Relaxed structures: LaYAl2O6

In LaYAl2O6, every Y atom was replaced by Sc, Lu or Bi. Each began in the structure of LaYAl2O6, and the atoms and the lattice relaxed within its symmetry.

LaYAl2O6 (P-3m1), unstable to distortion according to a learned potential, relaxed in r2SCAN (our DFT code):
{"group": "P-3m1", "cell": {"a": 3.586, "c": 11.34}, "sites": [["Al", "2d", "1/3", "2/3", 0.2591], ["La", "1a", 0, 0, 0], ["O", "2c", 0, 0, 0.2597], ["O", "2d", "1/3", "2/3", 0.1017], ["O", "2d", "1/3", "2/3", 0.415], ["Y", "1b", 0, 0, 0.5]]}

LaYAl2O6 (P-3m1), unstable to distortion according to a learned potential, relaxed in revTPSS (VASP):
{"group": "P-3m1", "cell": {"a": 3.596, "c": 11.352}, "sites": [["Al", "2d", "1/3", "2/3", 0.2586], ["La", "1a", 0, 0, 0], ["O", "2c", 0, 0, 0.2592], ["O", "2d", "1/3", "2/3", 0.1006], ["O", "2d", "1/3", "2/3", 0.4152], ["Y", "1b", 0, 0, 0.5]]}

LaScAl2O6 (P-3m1), unstable to distortion according to a learned potential, relaxed in r2SCAN (our DFT code):
{"group": "P-3m1", "cell": {"a": 3.451, "c": 11.483}, "sites": [["Al", "2d", "1/3", "2/3", 0.2668], ["La", "1a", 0, 0, 0], ["O", "2c", 0, 0, 0.2674], ["O", "2d", "1/3", "2/3", 0.1086], ["O", "2d", "1/3", "2/3", 0.4225], ["Sc", "1b", 0, 0, 0.5]]}

LaScAl2O6 (P-3m1), unstable to distortion according to a learned potential, relaxed in revTPSS (VASP):
{"group": "P-3m1", "cell": {"a": 3.468, "c": 11.492}, "sites": [["Al", "2d", "1/3", "2/3", 0.2658], ["La", "1a", 0, 0, 0], ["O", "2c", 0, 0, 0.2664], ["O", "2d", "1/3", "2/3", 0.1073], ["O", "2d", "1/3", "2/3", 0.4222], ["Sc", "1b", 0, 0, 0.5]]}

LaLuAl2O6 (P-3m1), unstable to distortion according to a learned potential, relaxed in revTPSS (VASP):
{"group": "P-3m1", "cell": {"a": 3.518, "c": 11.386}, "sites": [["Al", "2d", "1/3", "2/3", 0.2608], ["La", "1a", 0, 0, 0], ["Lu", "1b", 0, 0, 0.5], ["O", "2c", 0, 0, 0.2612], ["O", "2d", "1/3", "2/3", 0.1032], ["O", "2d", "1/3", "2/3", 0.417]]}

LaBiAl2O6 (P-3m1), unstable to distortion according to a learned potential, relaxed in r2SCAN (our DFT code):
{"group": "P-3m1", "cell": {"a": 3.627, "c": 11.58}, "sites": [["Al", "2d", "1/3", "2/3", 0.2507], ["Bi", "1b", 0, 0, 0.5], ["La", "1a", 0, 0, 0], ["O", "2c", 0, 0, 0.2501], ["O", "2d", "1/3", "2/3", 0.0974], ["O", "2d", "1/3", "2/3", 0.4046]]}

LaBiAl2O6 (P-3m1), unstable to distortion according to a learned potential, relaxed in revTPSS (VASP):
{"group": "P-3m1", "cell": {"a": 3.642, "c": 11.591}, "sites": [["Al", "2d", "1/3", "2/3", 0.25], ["Bi", "1b", 0, 0, 0.5], ["La", "1a", 0, 0, 0], ["O", "2c", 0, 0, 0.2492], ["O", "2d", "1/3", "2/3", 0.096], ["O", "2d", "1/3", "2/3", 0.4044]]}

LaBiAl2O6 (P-3m1), held on the lattice of LaYAl2O6, relaxed in r2SCAN (our DFT code):
{"group": "P-3m1", "cell": {"a": 3.586, "c": 11.34}, "sites": [["Al", "2d", "1/3", "2/3", 0.2511], ["Bi", "1b", 0, 0, 0.5], ["La", "1a", 0, 0, 0], ["O", "2c", 0, 0, 0.2505], ["O", "2d", "1/3", "2/3", 0.0968], ["O", "2d", "1/3", "2/3", 0.4057]]}

LaBiAl2O6 (P-3m1), held on the lattice of LaYAl2O6, relaxed in revTPSS (VASP):
{"group": "P-3m1", "cell": {"a": 3.596, "c": 11.352}, "sites": [["Al", "2d", "1/3", "2/3", 0.2503], ["Bi", "1b", 0, 0, 0.5], ["La", "1a", 0, 0, 0], ["O", "2c", 0, 0, 0.2497], ["O", "2d", "1/3", "2/3", 0.0955], ["O", "2d", "1/3", "2/3", 0.4054]]}
